Relaxed structures: Pb5HgSe6

Biaxial strain was applied to Pb5HgSe6 in the (001) plane. Positive strain is tensile. Indices refer to the conventional cell of the ordered crystal (C2/m). On the cubic axes of the simpler crystal in which Hg and Pb aren't told apart, (001) is of the type {111}. The atoms and the rest of the lattice relaxed, so that the only stress is the imposed one.

Pb5HgSe6 (C2/m), unstable to distortion according to a learned potential, relaxed in PBEsol (VASP):
{"group": "C2/m", "cell": {"a": 7.392, "b": 12.765, "c": 7.432, "beta": 109.72}, "sites": [["Hg", "2d", 0, 0.5, 0.5], ["Pb", "2a", 0, 0, 0], ["Pb", "4g", 0, 0.3315, 0], ["Pb", "4h", 0, 0.166, 0.5], ["Se", "4i", 0.24, 0.5, 0.2491], ["Se", "8j", 0.2389, 0.3402, 0.7396]]}

Pb5HgSe6 (C2/m), -1.5% biaxial strain in the (001) plane, relaxed in HSE06 (VASP):
{"group": "C2/m", "cell": {"a": 7.38, "b": 12.674, "c": 7.631, "beta": 109.36}, "sites": [["Hg", "2d", 0, 0.5, 0.5], ["Pb", "2a", 0, 0, 0], ["Pb", "4g", 0, 0.3339, 0], ["Pb", "4h", 0, 0.167, 0.5], ["Se", "4i", 0.2407, 0.5, 0.2428], ["Se", "8j", 0.2353, 0.3415, 0.7363]]}

Pb5HgSe6 (C2/m), -1.5% biaxial strain in the (001) plane, relaxed in PBEsol (VASP):
{"group": "C2/m", "cell": {"a": 7.282, "b": 12.574, "c": 7.541, "beta": 109.17}, "sites": [["Hg", "2d", 0, 0.5, 0.5], ["Pb", "2a", 0, 0, 0], ["Pb", "4g", 0, 0.3309, 0], ["Pb", "4h", 0, 0.1657, 0.5], ["Se", "4i", 0.2395, 0.5, 0.2478], ["Se", "8j", 0.2383, 0.3403, 0.7392]]}

Pb5HgSe6 (C2/m), -1.5% biaxial strain in the (001) plane, relaxed in r2SCAN (VASP):
{"group": "C2/m", "cell": {"a": 7.388, "b": 12.708, "c": 7.636, "beta": 109.32}, "sites": [["Hg", "2d", 0, 0.5, 0.5], ["Pb", "2a", 0, 0, 0], ["Pb", "4g", 0, 0.3331, 0], ["Pb", "4h", 0, 0.1665, 0.5], ["Se", "4i", 0.2411, 0.5, 0.2445], ["Se", "8j", 0.2372, 0.3406, 0.7381]]}

Pb5HgSe6 (C2/m), -0.75% biaxial strain in the (001) plane, relaxed in HSE06 (VASP):
{"group": "C2/m", "cell": {"a": 7.436, "b": 12.771, "c": 7.584, "beta": 109.64}, "sites": [["Hg", "2d", 0, 0.5, 0.5], ["Pb", "2a", 0, 0, 0], ["Pb", "4g", 0, 0.3344, 0], ["Pb", "4h", 0, 0.1673, 0.5], ["Se", "4i", 0.2411, 0.5, 0.2434], ["Se", "8j", 0.2355, 0.3415, 0.7364]]}

Pb5HgSe6 (C2/m), -0.75% biaxial strain in the (001) plane, relaxed in PBEsol (VASP):
{"group": "C2/m", "cell": {"a": 7.337, "b": 12.669, "c": 7.487, "beta": 109.44}, "sites": [["Hg", "2d", 0, 0.5, 0.5], ["Pb", "2a", 0, 0, 0], ["Pb", "4g", 0, 0.3312, 0], ["Pb", "4h", 0, 0.1658, 0.5], ["Se", "4i", 0.2398, 0.5, 0.2485], ["Se", "8j", 0.2386, 0.3403, 0.7394]]}

Pb5HgSe6 (C2/m), -0.75% biaxial strain in the (001) plane, relaxed in r2SCAN (VASP):
{"group": "C2/m", "cell": {"a": 7.444, "b": 12.804, "c": 7.585, "beta": 109.59}, "sites": [["Hg", "2d", 0, 0.5, 0.5], ["Pb", "2a", 0, 0, 0], ["Pb", "4g", 0, 0.3335, 0], ["Pb", "4h", 0, 0.1668, 0.5], ["Se", "4i", 0.2414, 0.5, 0.2453], ["Se", "8j", 0.2375, 0.3405, 0.7383]]}

Pb5HgSe6 (C2/m), +0.75% biaxial strain in the (001) plane, relaxed in HSE06 (VASP):
{"group": "C2/m", "cell": {"a": 7.548, "b": 12.964, "c": 7.488, "beta": 110.21}, "sites": [["Hg", "2d", 0, 0.5, 0.5], ["Pb", "2a", 0, 0, 0], ["Pb", "4g", 0, 0.3356, 0], ["Pb", "4h", 0, 0.168, 0.5], ["Se", "4i", 0.2419, 0.5, 0.2445], ["Se", "8j", 0.2358, 0.3416, 0.7365]]}

Pb5HgSe6 (C2/m), +0.75% biaxial strain in the (001) plane, relaxed in PBEsol (VASP):
{"group": "C2/m", "cell": {"a": 7.448, "b": 12.861, "c": 7.377, "beta": 110.01}, "sites": [["Hg", "2d", 0, 0.5, 0.5], ["Pb", "2a", 0, 0, 0], ["Pb", "4g", 0, 0.3317, 0], ["Pb", "4h", 0, 0.1662, 0.5], ["Se", "4i", 0.2402, 0.5, 0.2499], ["Se", "8j", 0.2392, 0.3402, 0.7398]]}

Pb5HgSe6 (C2/m), +0.75% biaxial strain in the (001) plane, relaxed in r2SCAN (VASP):
{"group": "C2/m", "cell": {"a": 7.556, "b": 12.998, "c": 7.484, "beta": 110.16}, "sites": [["Hg", "2d", 0, 0.5, 0.5], ["Pb", "2a", 0, 0, 0], ["Pb", "4g", 0, 0.3344, 0], ["Pb", "4h", 0, 0.1673, 0.5], ["Se", "4i", 0.2421, 0.5, 0.2465], ["Se", "8j", 0.238, 0.3405, 0.7386]]}

Pb5HgSe6 (C2/m), +1.5% biaxial strain in the (001) plane, relaxed in HSE06 (VASP):
{"group": "C2/m", "cell": {"a": 7.604, "b": 13.06, "c": 7.441, "beta": 110.51}, "sites": [["Hg", "2d", 0, 0.5, 0.5], ["Pb", "2a", 0, 0, 0], ["Pb", "4g", 0, 0.3363, 0], ["Pb", "4h", 0, 0.1684, 0.5], ["Se", "4i", 0.2423, 0.5, 0.2449], ["Se", "8j", 0.2359, 0.3417, 0.7364]]}

Pb5HgSe6 (C2/m), +1.5% biaxial strain in the (001) plane, relaxed in PBEsol (VASP):
{"group": "C2/m", "cell": {"a": 7.504, "b": 12.957, "c": 7.321, "beta": 110.3}, "sites": [["Hg", "2d", 0, 0.5, 0.5], ["Pb", "2a", 0, 0, 0], ["Pb", "4g", 0, 0.332, 0], ["Pb", "4h", 0, 0.1663, 0.5], ["Se", "4i", 0.2405, 0.5, 0.2506], ["Se", "8j", 0.2395, 0.3401, 0.74]]}

Pb5HgSe6 (C2/m), +1.5% biaxial strain in the (001) plane, relaxed in r2SCAN (VASP):
{"group": "C2/m", "cell": {"a": 7.613, "b": 13.095, "c": 7.434, "beta": 110.45}, "sites": [["Hg", "2d", 0, 0.5, 0.5], ["Pb", "2a", 0, 0, 0], ["Pb", "4g", 0, 0.3349, 0], ["Pb", "4h", 0, 0.1676, 0.5], ["Se", "4i", 0.2424, 0.5, 0.247], ["Se", "8j", 0.2382, 0.3405, 0.7387]]}

Pb5HgSe6 (C2/m), +1.5% biaxial strain in the (001) plane, other dimensions held, relaxed in HSE06 (VASP):
{"group": "C2/m", "cell": {"a": 7.604, "b": 13.06, "c": 7.547, "beta": 110.18}, "sites": [["Hg", "2d", 0, 0.5, 0.5], ["Pb", "2a", 0, 0, 0], ["Pb", "4g", 0, 0.338, 0], ["Pb", "4h", 0, 0.1694, 0.5], ["Se", "4i", 0.2426, 0.5, 0.2423], ["Se", "8j", 0.2343, 0.3423, 0.7347]]}

Pb5HgSe6 (C2/m), +1.5% biaxial strain in the (001) plane, other dimensions held, relaxed in PBEsol (VASP):
{"group": "C2/m", "cell": {"a": 7.504, "b": 12.957, "c": 7.445, "beta": 110.0}, "sites": [["Hg", "2d", 0, 0.5, 0.5], ["Pb", "2a", 0, 0, 0], ["Pb", "4g", 0, 0.3329, 0], ["Pb", "4h", 0, 0.1667, 0.5], ["Se", "4i", 0.2408, 0.5, 0.2491], ["Se", "8j", 0.2387, 0.3404, 0.7394]]}

Pb5HgSe6 (C2/m), +1.5% biaxial strain in the (001) plane, other dimensions held, relaxed in r2SCAN (VASP):
{"group": "C2/m", "cell": {"a": 7.613, "b": 13.095, "c": 7.547, "beta": 110.14}, "sites": [["Hg", "2d", 0, 0.5, 0.5], ["Pb", "2a", 0, 0, 0], ["Pb", "4g", 0, 0.3364, 0], ["Pb", "4h", 0, 0.1684, 0.5], ["Se", "4i", 0.2428, 0.5, 0.2446], ["Se", "8j", 0.2367, 0.3411, 0.7373]]}
